Relaxed structures: Pb7S3Se4

In Pb7S3Se4, one S atom in 9 (site 2 of 2) was replaced by N, As or I. All runs used one cell of 42 atoms, in which the atoms and the lattice relaxed.

N substituting for S (site 2 of 2) in Pb7S3Se4 (C2/m), 1 in 9, relaxed in r2SCAN:
42
Lattice="6.4463 -3.7218 -0.0136 6.4129 3.6639 -0.0068 -2.1881 1.2633 24.6307" pbc="T T T"
Pb 6.389 -3.689 0.046
Pb 3.912 -0.144 0.238
Pb 8.494 0.348 0.231
N 2.427 -1.401 1.595
S 6.426 -1.229 1.712
S 4.244 2.436 1.719
Pb 3.967 -2.29 3.121
Pb 2.02 1.195 3.297
Pb 6.389 1.317 3.291
Se 8.562 -0.129 5.097
Se 4.359 0.036 5.104
Se 0.022 -0.013 5.203
Pb 6.407 -1.25 6.901
Pb 4.252 2.462 6.908
Pb 2.106 -1.216 6.962
Se 4.327 -2.498 8.786
Se 2.16 1.197 8.762
Se 6.456 1.195 8.755
Pb 0 0 10.598
Pb 4.288 -0.026 10.594
Pb 8.58 -0.036 10.587
S 2.177 -1.257 12.273
S 6.459 -1.275 12.269
S 4.301 2.429 12.276
Pb 4.305 -2.486 13.994
Pb 2.149 1.216 14.009
Pb 6.434 1.195 14.002
Se 0.022 -0.013 15.791
Se 4.301 -0.029 15.789
Se 8.589 -0.046 15.782
Pb 2.126 -1.227 17.67
Pb 6.425 -1.248 17.666
Pb 4.26 2.445 17.673
Se 2.155 1.227 19.426
Se 6.427 1.184 19.42
Se 4.296 -2.48 19.457
Pb -0.114 0.066 21.289
Pb 4.247 0.048 21.381
Pb 8.495 -0.038 21.374
S 6.363 -1.301 22.924
S 4.274 2.526 22.93
S 2.231 -1.288 23.006

N substituting for S (site 2 of 2) in Pb7S3Se4 (C2/m), 1 in 9, relaxed in PBEsol:
42
Lattice="6.3319 -3.6557 -0.0114 6.3053 3.6097 -0.0057 -2.1432 1.2374 24.3468" pbc="T T T"
Pb 0.206 -0.119 0.192
Pb 3.973 -0.137 0.196
Pb 8.411 0.237 0.191
N 2.118 -1.223 1.647
S 6.325 -1.223 1.664
S 4.195 2.399 1.67
Pb 4 -2.309 3.129
Pb 2.099 0.966 3.141
Pb 6.518 1.309 3.135
Se 8.421 -0.082 5.023
Se -0.056 0.032 5.044
Se 4.255 0.014 5.029
Pb 2.106 -1.216 6.8
Pb 6.319 -1.234 6.794
Pb 4.202 2.41 6.8
Se 4.206 -2.428 8.647
Se 2.091 1.205 8.659
Se 6.308 1.197 8.653
Pb 4.206 -0.011 10.45
Pb 8.418 -0.027 10.444
Pb -0.008 0.005 10.453
S 2.089 -1.206 12.147
S 6.311 -1.227 12.143
S 4.191 2.414 12.148
Pb 4.205 -2.427 13.828
Pb 2.087 1.214 13.834
Pb 6.298 1.195 13.828
Se -0.015 0.009 15.643
Se 4.19 -0.005 15.639
Se 8.404 -0.017 15.633
Pb 2.084 -1.203 17.482
Pb 6.296 -1.22 17.472
Pb 4.178 2.422 17.477
Se 4.194 -2.422 19.266
Se 2.084 1.22 19.264
Se 6.291 1.195 19.258
Pb -0.035 0.02 21.087
Pb 8.389 -0.009 21.149
Pb 4.176 0.004 21.155
S 2.116 -1.222 22.748
S 6.287 -1.197 22.743
S 4.154 2.419 22.748

As substituting for S (site 2 of 2) in Pb7S3Se4 (C2/m), 1 in 9, relaxed in r2SCAN:
42
Lattice="6.4368 -3.7163 0.0055 6.4344 3.712 0.0028 -2.1298 1.2296 24.7495" pbc="T T T"
Pb 0.025 -0.014 0.011
Pb 4.265 -0.018 0.012
Pb 8.583 0.028 0.015
As 2.145 -1.238 1.708
S 6.434 -1.244 1.704
S 4.292 2.478 1.701
Pb 4.279 -2.471 3.367
Pb 2.145 1.221 3.365
Pb 6.45 1.244 3.368
Se 0.025 -0.014 5.267
Se 4.278 -0.012 5.273
Se 8.584 0.013 5.275
Pb 2.148 -1.24 7
Pb 6.442 -1.244 7.034
Pb 4.296 2.471 7.031
Se 4.299 -2.482 8.898
Se 2.152 1.232 8.892
Se 6.443 1.233 8.894
Pb 0.009 -0.005 10.674
Pb 4.299 -0.005 10.674
Pb 8.588 -0.008 10.677
S 2.162 -1.248 12.394
S 6.441 -1.243 12.398
S 4.294 2.472 12.396
Pb 4.302 -2.484 14.069
Pb 2.156 1.231 14.067
Pb 6.446 1.229 14.07
Se 0.005 -0.003 15.891
Se 4.302 -0.007 15.895
Se 8.591 -0.01 15.897
Pb 2.157 -1.245 17.716
Pb 6.448 -1.247 17.722
Pb 4.302 2.468 17.719
Se 4.295 -2.48 19.518
Se 2.162 1.237 19.519
Se 6.444 1.221 19.522
Pb 0.015 -0.009 21.384
Pb 4.304 -0.008 21.363
Pb 8.593 -0.011 21.365
S 6.453 -1.281 23.009
S 2.12 -1.224 23.01
S 4.333 2.481 23.006

As substituting for S (site 2 of 2) in Pb7S3Se4 (C2/m), 1 in 9, relaxed in PBEsol:
42
Lattice="6.3562 -3.6698 0.0154 6.3609 3.6778 0.0077 -2.0744 1.1977 24.4138" pbc="T T T"
Pb 0.018 -0.01 0.015
Pb 4.224 -0.011 0.02
Pb 8.482 0.025 0.027
As 2.117 -1.223 1.69
S 6.356 -1.222 1.676
S 4.241 2.454 1.669
Pb 4.236 -2.446 3.333
Pb 2.129 1.212 3.33
Pb 6.376 1.228 3.338
Se 0.028 -0.016 5.18
Se 4.236 -0.009 5.188
Se 8.487 0.014 5.196
Pb 2.133 -1.232 6.921
Pb 4.259 2.443 6.943
Pb 6.374 -1.232 6.951
Se 4.258 -2.458 8.771
Se 2.137 1.214 8.763
Se 6.378 1.22 8.771
Pb 0.027 -0.015 10.537
Pb 4.263 -0.011 10.546
Pb 8.502 -0.009 10.554
S 2.148 -1.24 12.219
S 6.377 -1.229 12.23
S 4.257 2.439 12.223
Pb 4.266 -2.463 13.887
Pb 2.15 1.209 13.881
Pb 6.389 1.211 13.889
Se 0.021 -0.012 15.674
Se 4.266 -0.011 15.678
Se 8.503 -0.012 15.685
Pb 2.148 -1.24 17.489
Pb 6.391 -1.24 17.498
Pb 4.275 2.433 17.491
Se 4.262 -2.461 19.267
Se 2.152 1.211 19.26
Se 6.388 1.209 19.268
Pb 0.036 -0.021 21.1
Pb 4.277 -0.021 21.098
Pb 8.517 -0.016 21.106
S 6.395 -1.259 22.714
S 2.128 -1.229 22.709
S 4.293 2.439 22.706

I substituting for S (site 2 of 2) in Pb7S3Se4 (C2/m), 1 in 9, relaxed in r2SCAN:
42
Lattice="6.5339 -3.7723 -0.0234 6.5125 3.7352 -0.0117 -2.245 1.2961 24.7308" pbc="T T T"
S 6.522 -1.271 1.648
I 2.174 -1.255 1.669
S 4.34 2.495 1.659
Pb 4.543 -2.623 3.545
Pb 6.314 1.127 3.55
Pb 2.16 1.476 3.562
Se 0.042 -0.024 5.276
Se 4.276 -0.035 5.264
Se 8.681 0.05 5.252
Pb 6.505 -1.254 7.136
Pb 4.317 2.501 7.148
Pb 2.156 -1.245 7.179
Se 4.34 -2.506 8.879
Se 6.484 1.243 8.879
Se 2.144 1.271 8.89
Pb -0.035 0.02 10.748
Pb 4.317 0.006 10.735
Pb 8.666 -0.006 10.724
S 6.492 -1.249 12.348
S 2.143 -1.237 12.367
S 4.306 2.51 12.36
Pb 4.316 -2.492 14.05
Pb 6.483 1.258 14.049
Pb 2.13 1.264 14.061
Se -0.043 0.025 15.846
Se 4.306 0.013 15.838
Se 8.654 0 15.826
Pb 2.132 -1.231 17.633
Pb 6.479 -1.243 17.624
Pb 4.295 2.518 17.635
Se 4.303 -2.484 19.438
Se 6.469 1.26 19.439
Se 2.122 1.275 19.45
Pb 4.296 0.022 21.193
Pb 8.641 0.004 21.181
Pb -0.056 0.032 21.256
S 6.469 -1.275 22.917
S 2.081 -1.201 22.931
S 4.318 2.543 22.929
Pb 6.46 1.006 24.55
Pb 4.062 -2.345 24.553
Pb 2.338 1.41 24.561

I substituting for S (site 2 of 2) in Pb7S3Se4 (C2/m), 1 in 9, relaxed in PBEsol:
42
Lattice="6.4473 -3.7224 -0.0237 6.428 3.6888 -0.0118 -2.2168 1.2798 24.423" pbc="T T T"
S 6.437 -1.252 1.64
I 2.145 -1.238 1.659
S 4.283 2.463 1.652
Pb 4.485 -2.59 3.487
Pb 6.226 1.112 3.489
Pb 2.13 1.463 3.501
Se 0.054 -0.031 5.22
Se 4.208 -0.042 5.207
Se 8.568 0.066 5.196
Pb 6.419 -1.237 7.023
Pb 4.261 2.47 7.035
Pb 2.128 -1.228 7.094
Se 4.288 -2.476 8.776
Se 6.396 1.225 8.777
Se 2.118 1.26 8.789
Pb -0.031 0.018 10.606
Pb 4.258 0.006 10.593
Pb 8.552 -0.002 10.581
S 2.115 -1.221 12.22
S 6.408 -1.232 12.201
S 4.251 2.478 12.213
Pb 4.26 -2.459 13.861
Pb 6.396 1.244 13.861
Pb 2.101 1.25 13.873
Se 4.249 0.014 15.644
Se 8.54 0.002 15.632
Se -0.043 0.025 15.65
Pb 2.101 -1.213 17.408
Pb 6.392 -1.225 17.399
Pb 4.237 2.488 17.41
Se 4.24 -2.448 19.203
Se 6.384 1.24 19.203
Se 2.099 1.262 19.215
Pb 4.236 0.024 20.94
Pb 8.525 0.009 20.928
Pb -0.058 0.034 20.978
S 6.383 -1.276 22.643
S 2.036 -1.175 22.654
S 4.277 2.521 22.655
Pb 4.027 -2.325 24.242
Pb 6.37 1.021 24.238
Pb 2.281 1.384 24.25
